Relaxed structures: NiCuP2

In NiCuP2, a fraction x of the Ni atoms was replaced by Pd. Every composition used one cell of 12 atoms with 3 of these sites, and the atoms and the lattice relaxed.

NiCuP2 (P-3m1), relaxed in AM05 (VASP):
{"group": "P-3m1", "cell": {"a": 3.524, "c": 4.814}, "sites": [["Cu", "1b", 0, 0, 0.5], ["Ni", "1a", 0, 0, 0], ["P", "2d", "1/3", "2/3", 0.7896]]}

NiCuP2 (P-3m1), relaxed in mBEEF (VASP):
{"group": "P-3m1", "cell": {"a": 3.531, "c": 4.859}, "sites": [["Cu", "1b", 0, 0, 0.5], ["Ni", "1a", 0, 0, 0], ["P", "2d", "1/3", "2/3", 0.7942]]}

Ni2PdCu3P6 (R-3), relaxed in PBEsol (our DFT code):
{"group": "R-3", "cell": {"a": 6.201, "c": 14.713}, "sites": [["Cu", "3b", 0, 0, 0.5], ["Cu", "6c", 0, 0, 0.1703], ["Ni", "6c", 0, 0, 0.3349], ["P", "18f", 0.0008, 0.3494, 0.9258], ["Pd", "3a", 0, 0, 0]]}

Ni2PdCu3P6 (R-3), relaxed in AM05 (VASP):
{"group": "R-3", "cell": {"a": 6.194, "c": 14.685}, "sites": [["Cu", "3b", 0, 0, 0.5], ["Cu", "6c", 0, 0, 0.1703], ["Ni", "6c", 0, 0, 0.3349], ["P", "18f", 0.0008, 0.3497, 0.9265], ["Pd", "3a", 0, 0, 0]]}

Ni2PdCu3P6 (R-3), relaxed in mBEEF (VASP):
{"group": "R-3", "cell": {"a": 6.213, "c": 14.84}, "sites": [["Cu", "3b", 0, 0, 0.5], ["Cu", "6c", 0, 0, 0.1701], ["Ni", "6c", 0, 0, 0.3347], ["P", "18f", 0.0008, 0.3501, 0.9292], ["Pd", "3a", 0, 0, 0]]}

Ni2PdCu3P6 (R-3), relaxed in HSE06 (our DFT code):
{"group": "R-3", "cell": {"a": 6.242, "c": 14.974}, "sites": [["Cu", "3b", 0, 0, 0.5], ["Cu", "6c", 0, 0, 0.1705], ["Ni", "6c", 0, 0, 0.335], ["P", "18f", 0.0009, 0.3518, 0.9317], ["Pd", "3a", 0, 0, 0]]}

NiPd2Cu3P6 (R-3), relaxed in PBEsol (our DFT code):
{"group": "R-3", "cell": {"a": 6.259, "c": 14.996}, "sites": [["Cu", "3b", 0, 0, 0.5], ["Cu", "6c", 0, 0, 0.164], ["Ni", "3a", 0, 0, 0], ["P", "18f", 0.0014, 0.6805, 0.0793], ["Pd", "6c", 0, 0, 0.3321]]}

NiPd2Cu3P6 (R-3), relaxed in HSE06 (our DFT code):
{"group": "R-3", "cell": {"a": 6.315, "c": 15.195}, "sites": [["Cu", "3b", 0, 0, 0.5], ["Cu", "6c", 0, 0, 0.1639], ["Ni", "3a", 0, 0, 0], ["P", "18f", 0.0013, 0.6828, 0.0728], ["Pd", "6c", 0, 0, 0.3321]]}

PdCuP2 (P-3m1), relaxed in r2SCAN (our DFT code):
{"group": "P-3m1", "cell": {"a": 3.652, "c": 5.156}, "sites": [["Cu", "1b", 0, 0, 0.5], ["P", "2d", "1/3", "2/3", 0.7418], ["Pd", "1a", 0, 0, 0]]}

PdCuP2 (P-3m1), relaxed in PBEsol (our DFT code):
{"group": "P-3m1", "cell": {"a": 3.627, "c": 5.102}, "sites": [["Cu", "1b", 0, 0, 0.5], ["P", "2d", "1/3", "2/3", 0.7395], ["Pd", "1a", 0, 0, 0]]}

PdCuP2 (P-3m1), relaxed in HSE06 (our DFT code):
{"group": "P-3m1", "cell": {"a": 3.667, "c": 5.145}, "sites": [["Cu", "1b", 0, 0, 0.5], ["P", "2d", "1/3", "2/3", 0.7613], ["Pd", "1a", 0, 0, 0]]}
